Monoclinic BaPb2Ag3O6 from first principles

This crystal was modelled from SrAgO2 (P4/mmm) by replacing 33.3% of the Sr by Ba in an ordered pattern, then replacing Sr by Pb.

How was it computed?
The geometry is from r2SCAN (our DFT code, 500 eV cutoff) under symmetry constraints. Single-point runs followed with the hybrid HSE06 (our DFT code). Values from PBEsol (our DFT code) follow a separate relaxation.

Computing times, on virtual CPUs of a shared AMD EPYC server
Method | k-points | One run
r2SCAN (our DFT code) | 6×6×5 | 2.2 min on 1 CPU
r2SCAN (GPAW) | 6×6×5 | not given
PBEsol (our DFT code) | 6×6×5 | 81 s on 1 CPU
rSCAN (VASP) | 6×6×5 | not given
HSE06 (our DFT code) | 6×6×5 | 2.2 min on 6 CPUs
HISS+SOC (our DFT code) | 6×6×5 | 7.3 min on 16 CPUs
One run is the wall time to compute the 12-atom cell from scratch, at fixed geometry with those k-points, plus any analysis of its bands, orbitals and charges, which differs between methods.

A machine-learned potential finds that this structure, once disturbed, distorts and gains at least 23 meV per atom. HSE06 tends to make a metal's bands too wide and its moments too large, so a GGA is often nearer to measurement. The density of states is a broadened average over interpolated bands, and can be 20% or more from the value at the Fermi level itself.

Where are the atoms?
The crystal is monoclinic (C2/m). Its primitive cell in extended XYZ format, in Å:
12
Lattice="4.2534 0.0226 3.663 0.0226 4.2534 3.663 -4.2072 -4.2072 3.5762" pbc="T T T"
O 0.046 -2.069 7.254
O -0.161 2.132 3.34
O 0.207 -2.087 3.928
O -2.069 0.046 7.254
O 2.132 -0.161 3.34
O -2.087 0.207 3.928
Ba -2.081 -2.081 5.422
Pb 2.235 2.235 5.6
Pb 2.087 2.087 8.994
Ag 0.059 0.059 10.865
Ag 0.023 0.023 3.634
Ag 0.055 0.055 7.305

What does the calculation predict?
Formation energy (eV/atom): r2SCAN gives −0.960, PBEsol gives −0.877
Volume per atom (Å³): r2SCAN gives 16.26, PBEsol gives 15.75
Bulk modulus (GPa): PBEsol gives 79
Density of states within 0.4 eV of E_F (states/eV per atom): r2SCAN gives 0.23, HSE06 gives 0.15, PBEsol gives 0.31

It has no band gap in r2SCAN, and the states at the Fermi level are mainly O p and Ag d. It has none in HSE06 or HISS+SOC either. Local-orbital LDA in the program SIESTA disagrees on the formation energy, giving −1.204 eV/atom.

What is known of its stability?
At 0 K, PBEsol finds it unstable, with imaginary vibration at the zone centre (down to 82i cm⁻¹).